Relaxed structures: Ta2NbP

Films of Ta2NbP with (010) faces were cut to different thicknesses. Each has the bulk's composition, and bare surfaces. Indices refer to the conventional cell of the ordered crystal (Cmcm). The in-plane lattice was held at the bulk's, and all atoms relaxed.

Ta2NbP (Cmcm), relaxed in PBEsol:
{"group": "Cmcm", "cell": {"a": 3.402, "b": 9.579, "c": 7.907}, "sites": [["Nb", "4c", 0, 0.4533, 0.75], ["P", "4c", 0, 0.2547, 0.25], ["Ta", "8f", 0, 0.1426, 0.5543]]}

The (010) surface of Ta2NbP (Cmcm), 4.8 Å film, relaxed in r2SCAN:
8
Lattice="7.9404 0 0 0 3.4303 0 0 0 16.8971" pbc="T T F"
Nb 1.985 1.715 6.817
Ta 4.199 0 7.409
Ta 7.712 0 7.409
P 5.955 1.715 8.172
P 1.985 0 8.725
Ta 0.228 1.715 9.488
Ta 3.742 1.715 9.488
Nb 5.955 0 10.08

The (010) surface of Ta2NbP (Cmcm), 4.8 Å film, relaxed in PBEsol:
8
Lattice="7.9065 0 0 0 3.4021 0 0 0 16.8971" pbc="T T F"
Nb 1.977 1.701 6.838
Ta 4.186 0 7.405
Ta 7.674 0 7.405
P 5.93 1.701 8.173
P 1.977 0 8.724
Ta 0.232 1.701 9.492
Ta 3.721 1.701 9.492
Nb 5.93 0 10.059

The (010) surface of Ta2NbP (Cmcm), 9.6 Å film, relaxed in r2SCAN:
16
Lattice="7.9404 0 0 0 3.4303 0 0 0 21.6875" pbc="T T F"
Nb 1.985 1.715 6.767
Ta 4.285 0 7.38
Ta 7.626 0 7.38
P 5.955 1.715 8.287
P 1.985 0 8.556
Ta 0.396 1.715 9.454
Ta 3.575 1.715 9.454
Nb 5.955 0 10.423
Nb 1.985 0 11.264
Ta 4.366 1.715 12.234
Ta 7.545 1.715 12.234
P 5.955 0 13.132
P 1.985 1.715 13.401
Ta 0.315 0 14.308
Ta 3.656 0 14.308
Nb 5.955 1.715 14.92

The (010) surface of Ta2NbP (Cmcm), 9.6 Å film, relaxed in PBEsol:
16
Lattice="7.9065 0 0 0 3.4021 0 0 0 21.6875" pbc="T T F"
Nb 1.977 1.701 6.804
Ta 4.27 0 7.39
Ta 7.59 0 7.39
P 5.93 1.701 8.321
P 1.977 0 8.586
Ta 0.387 1.701 9.472
Ta 3.567 1.701 9.472
Nb 5.93 0 10.398
Nb 1.977 0 11.29
Ta 4.34 1.701 12.216
Ta 7.52 1.701 12.216
P 5.93 0 13.102
P 1.977 1.701 13.367
Ta 0.317 0 14.298
Ta 3.636 0 14.298
Nb 5.93 1.701 14.884

The (010) surface of Ta2NbP (Cmcm), 14.4 Å film, relaxed in r2SCAN:
24
Lattice="7.9404 0 0 0 3.4303 0 0 0 26.478" pbc="T T F"
Nb 1.985 1.715 6.751
Ta 4.298 0 7.356
Ta 7.613 0 7.356
P 5.955 1.715 8.287
P 1.985 0 8.532
Ta 0.392 1.715 9.438
Ta 3.578 1.715 9.438
Nb 5.955 0 10.391
Nb 1.985 0 11.245
Ta 4.403 1.715 12.215
Ta 7.508 1.715 12.215
P 5.955 0 13.191
P 1.985 1.715 13.287
Ta 0.432 0 14.263
Ta 3.538 0 14.263
Nb 5.955 1.715 15.233
Nb 1.985 1.715 16.087
Ta 4.362 0 17.04
Ta 7.548 0 17.04
P 5.955 1.715 17.946
P 1.985 0 18.191
Ta 0.327 1.715 19.122
Ta 3.643 1.715 19.122
Nb 5.955 0 19.727

The (010) surface of Ta2NbP (Cmcm), 14.4 Å film, relaxed in PBEsol:
24
Lattice="7.9065 0 0 0 3.4021 0 0 0 26.478" pbc="T T F"
Nb 1.977 1.701 6.806
Ta 4.282 0 7.382
Ta 7.578 0 7.382
P 5.93 1.701 8.33
P 1.977 0 8.578
Ta 0.384 1.701 9.471
Ta 3.569 1.701 9.471
Nb 5.93 0 10.392
Nb 1.977 0 11.273
Ta 4.38 1.701 12.215
Ta 7.48 1.701 12.215
P 5.93 0 13.189
P 1.977 1.701 13.289
Ta 0.427 0 14.263
Ta 3.526 0 14.263
Nb 5.93 1.701 15.205
Nb 1.977 1.701 16.086
Ta 4.337 0 17.007
Ta 7.522 0 17.007
P 5.93 1.701 17.9
P 1.977 0 18.148
Ta 0.329 1.701 19.096
Ta 3.625 1.701 19.096
Nb 5.93 0 19.672
